Relaxed structures: Fe

In pure Fe, a fraction x of the Fe atoms was replaced by Co. Every composition used one cell of 4 atoms, and the atoms and the lattice relaxed.

Fe3Co (Fm-3m), spin-polarized, relaxed in PBE (VASP):
{"group": "Fm-3m", "cell": {"a": 5.69}, "sites": [["Co", "4a", 0, 0, 0], ["Fe", "4b", 0, 0, 0.5], ["Fe", "8c", 0.25, 0.25, 0.25]]}

FeCo3 (Fm-3m), spin-polarized, relaxed in PBE (VASP):
{"group": "Fm-3m", "cell": {"a": 5.644}, "sites": [["Co", "4a", 0, 0, 0], ["Co", "8c", 0.25, 0.25, 0.25], ["Fe", "4b", 0, 0, 0.5]]}
